Relaxed structures: Ga2Al6N5P3

In Ga2Al6N5P3, one P atom in 9 (site 1 of 3) was replaced by Ge or Sn. All runs used one cell of 48 atoms, in which the atoms and the lattice relaxed.

Ga2Al6N5P3 (Cm), relaxed in r2SCAN:
{"group": "Cm", "cell": {"a": 5.834, "b": 3.369, "c": 22.704, "beta": 94.89}, "sites": [["Al", "2a", 0.0033, 0.5, 0.51], ["Al", "2a", 0.1193, 0, 0.3586], ["Al", "2a", 0.1263, 0.5, 0.8787], ["Al", "2a", 0.3725, 0.5, 0.6176], ["Al", "2a", 0.3794, 0, 0.1384], ["Al", "2a", 0.4955, 0.5, 0.9869], ["Ga", "2a", 0.2493, 0.5, 0.2482], ["Ga", "2a", 0.2565, 0, 0.7687], ["N", "2a", 0.0313, 0.5, 0.5941], ["N", "2a", 0.1541, 0.5, 0.9624], ["N", "2a", 0.2781, 0.5, 0.3351], ["N", "2a", 0.2853, 0, 0.8554], ["N", "2a", 0.4072, 0, 0.2219], ["P", "2a", 0.0301, 0, 0.0903], ["P", "2a", 0.1541, 0, 0.4623], ["P", "2a", 0.4075, 0.5, 0.7215]]}

Ga2Al6N5P3 (Cm), relaxed in PBEsol:
{"group": "Cm", "cell": {"a": 5.804, "b": 3.351, "c": 22.821, "beta": 94.83}, "sites": [["Al", "2a", 0.0036, 0.5, 0.5109], ["Al", "2a", 0.1192, 0, 0.3581], ["Al", "2a", 0.1263, 0.5, 0.8785], ["Al", "2a", 0.3724, 0.5, 0.6174], ["Al", "2a", 0.3798, 0, 0.1391], ["Al", "2a", 0.4952, 0.5, 0.9861], ["Ga", "2a", 0.2494, 0.5, 0.2484], ["Ga", "2a", 0.2565, 0, 0.7695], ["N", "2a", 0.0315, 0.5, 0.5947], ["N", "2a", 0.1539, 0.5, 0.9623], ["N", "2a", 0.2782, 0.5, 0.335], ["N", "2a", 0.2854, 0, 0.8557], ["N", "2a", 0.4074, 0, 0.2222], ["P", "2a", 0.03, 0, 0.0895], ["P", "2a", 0.1539, 0, 0.4616], ["P", "2a", 0.4071, 0.5, 0.7211]]}

Ge substituting for P (site 1 of 3) in Ga2Al6N5P3 (Cm), 1 in 9, relaxed in r2SCAN:
48
Lattice="-5.0346 2.9071 0.0005 5.0343 2.9065 -0.0011 -1.6742 -0.9666 -22.813" pbc="T T T"
Al -3.353 1.94 -22.543
Al 0.004 1.94 -22.543
Al 3.36 1.94 -22.549
N -1.674 0.968 -21.991
N 1.685 0.973 -21.991
N 0.001 3.88 -21.991
Al -1.674 0.969 -20.094
Al 1.684 0.972 -20.095
Al 0.002 3.879 -20.095
N 0.016 0.009 -19.572
N -1.674 2.895 -19.572
N 1.67 2.916 -19.572
Ga -0.008 -0.005 -17.613
Ga -1.675 2.923 -17.613
Ga 1.693 2.902 -17.614
P -3.353 1.94 -16.47
P 0.003 1.94 -16.471
Ge 3.36 1.94 -16.366
Al -3.355 1.939 -14.057
Al 0.002 1.939 -14.058
Al 3.358 1.939 -13.989
N -1.677 0.995 -13.496
N 1.659 0.958 -13.497
N 0.023 3.864 -13.497
Al -1.677 0.987 -11.594
Al 1.665 0.961 -11.594
Al 0.016 3.868 -11.594
P -0.009 -0.005 -10.503
P -1.677 2.92 -10.503
P 1.69 2.902 -10.504
Al 0 0 -8.157
Al -1.678 2.909 -8.157
Al 1.68 2.906 -8.158
N -3.356 1.938 -7.624
N 0 1.938 -7.625
N 3.357 1.938 -7.622
Ga -3.356 1.939 -5.658
Ga 0.001 1.938 -5.658
Ga 3.357 1.938 -5.657
N -1.678 0.97 -5.057
N 1.679 0.969 -5.057
N 0.001 3.876 -5.057
Al -1.678 0.97 -3.169
Al 1.679 0.97 -3.169
Al 0.001 3.875 -3.169
P 0.001 0 -2.076
P -1.678 2.908 -2.072
P 1.679 2.907 -2.073

Ge substituting for P (site 1 of 3) in Ga2Al6N5P3 (Cm), 1 in 9, relaxed in PBEsol:
48
Lattice="-5.0041 2.8892 0.0008 5.004 2.8891 -0.0015 -1.6626 -0.9599 -22.953" pbc="T T T"
Al -3.331 1.929 -22.661
Al 0.005 1.929 -22.662
Al 3.341 1.929 -22.669
N -1.663 0.963 -22.124
N 1.676 0.968 -22.125
N 0.002 3.857 -22.125
Al -1.663 0.963 -20.215
Al 1.676 0.968 -20.216
Al 0.003 3.857 -20.216
N 0.017 0.01 -19.702
N -1.662 2.879 -19.702
N 1.662 2.899 -19.703
Ga -0.012 -0.007 -17.744
Ga -1.664 2.911 -17.744
Ga 1.689 2.882 -17.745
P -3.332 1.929 -16.564
P 0.004 1.928 -16.565
Ge 3.34 1.928 -16.448
Al 0.002 1.927 -14.15
Al -3.334 1.928 -14.149
Al 3.339 1.927 -14.058
N -1.666 0.99 -13.59
N 1.649 0.952 -13.591
N 0.024 3.841 -13.591
Al -1.666 0.984 -11.688
Al 1.654 0.955 -11.689
Al 0.019 3.844 -11.689
P -0.01 -0.006 -10.548
P -1.666 2.905 -10.548
P 1.683 2.883 -10.548
Al 0 0 -8.196
Al -1.667 2.891 -8.196
Al 1.67 2.889 -8.196
N -3.335 1.927 -7.666
N 0.001 1.927 -7.666
N 3.337 1.927 -7.663
Ga -3.335 1.927 -5.697
Ga 0.001 1.927 -5.697
Ga 3.337 1.927 -5.696
N -1.667 0.965 -5.094
N 1.67 0.964 -5.095
N 0.002 3.852 -5.095
Al -1.668 0.965 -3.207
Al 1.67 0.964 -3.207
Al 0.002 3.851 -3.207
P 0.001 0.001 -2.068
P -1.667 2.89 -2.062
P 1.67 2.89 -2.063

Sn substituting for P (site 1 of 3) in Ga2Al6N5P3 (Cm), 1 in 9, relaxed in r2SCAN:
48
Lattice="-5.0414 2.9109 0.0004 5.0411 2.9105 -0.0008 -1.6775 -0.9685 -23.0041" pbc="T T T"
Al -3.359 1.942 -22.781
Al 0.002 1.942 -22.781
Al 3.363 1.942 -22.791
N -1.678 0.966 -22.225
N 1.688 0.975 -22.225
N -0.003 3.885 -22.225
Al -1.678 0.966 -20.333
Al 1.688 0.974 -20.334
Al -0.002 3.885 -20.334
N 0.023 0.013 -19.806
N -1.678 2.889 -19.806
N 1.663 2.924 -19.806
Ga 0.05 0.029 -17.858
Ga -1.678 2.856 -17.858
Ga 1.634 2.94 -17.858
P -3.359 1.942 -16.624
P 0.002 1.941 -16.624
Sn 3.363 1.942 -16.414
Al -3.359 1.942 -14.112
Al 0.001 1.941 -14.113
Al 3.362 1.941 -13.911
N 1.643 0.949 -13.537
N -1.679 1.016 -13.537
N 0.04 3.859 -13.537
Al -1.679 1.008 -11.625
Al 1.65 0.952 -11.625
Al 0.034 3.863 -11.625
P -0.021 -0.012 -10.543
P -1.679 2.937 -10.543
P 1.704 2.899 -10.543
Al -0.001 -0.001 -8.195
Al -1.68 2.914 -8.195
Al 1.683 2.91 -8.195
N -3.36 1.941 -7.665
N 0.001 1.941 -7.666
N 3.362 1.941 -7.658
Ga -3.36 1.941 -5.698
Ga 0.001 1.941 -5.698
Ga 3.362 1.941 -5.695
N -1.68 0.972 -5.097
N 1.681 0.971 -5.097
N 0.001 3.88 -5.097
Al -1.681 0.972 -3.209
Al 1.682 0.971 -3.21
Al 0.001 3.879 -3.21
P 0 0 -2.123
P -1.68 2.912 -2.115
P 1.681 2.911 -2.115

Sn substituting for P (site 1 of 3) in Ga2Al6N5P3 (Cm), 1 in 9, relaxed in PBEsol:
48
Lattice="-4.9735 2.8705 -0.0012 4.9743 2.8719 0.0024 -1.6663 -0.9621 -23.3261" pbc="T T T"
Al -3.324 1.909 -23.097
Al -0.008 1.909 -23.096
Al 3.308 1.91 -23.1
N -1.666 0.949 -22.554
N 1.653 0.954 -22.553
N -0.01 3.825 -22.553
Al -1.667 0.945 -20.647
Al 1.655 0.955 -20.646
Al -0.014 3.826 -20.646
N 0.004 0.002 -20.124
N -1.667 2.85 -20.123
N 1.636 2.874 -20.122
Ga 0.011 0.006 -18.172
Ga -1.666 2.847 -18.171
Ga 1.634 2.876 -18.17
P -3.323 1.909 -16.829
P -0.008 1.91 -16.828
Sn 3.31 1.911 -16.539
Al -3.318 1.912 -14.317
Al -0.002 1.913 -14.315
Al 3.314 1.913 -13.999
N 1.607 0.928 -13.719
N -1.661 1.011 -13.721
N 0.046 3.799 -13.719
Al 1.629 0.94 -11.807
Al -1.661 0.986 -11.809
Al 0.025 3.811 -11.808
P -0.022 -0.013 -10.638
P -1.66 2.891 -10.638
P 1.675 2.859 -10.637
Al -0.002 -0.001 -8.287
Al -1.659 2.87 -8.287
Al 1.656 2.871 -8.286
N -3.318 1.913 -7.749
N -0.001 1.913 -7.748
N 3.315 1.914 -7.745
Ga -3.318 1.912 -5.782
Ga -0.002 1.912 -5.781
Ga 3.314 1.913 -5.779
N -1.661 0.956 -5.169
N 1.656 0.956 -5.168
N -0.002 3.826 -5.168
Al -1.661 0.956 -3.283
Al 1.658 0.957 -3.282
Al -0.001 3.826 -3.282
P -0.002 -0.001 -2.128
P -1.659 2.87 -2.123
P 1.657 2.87 -2.122
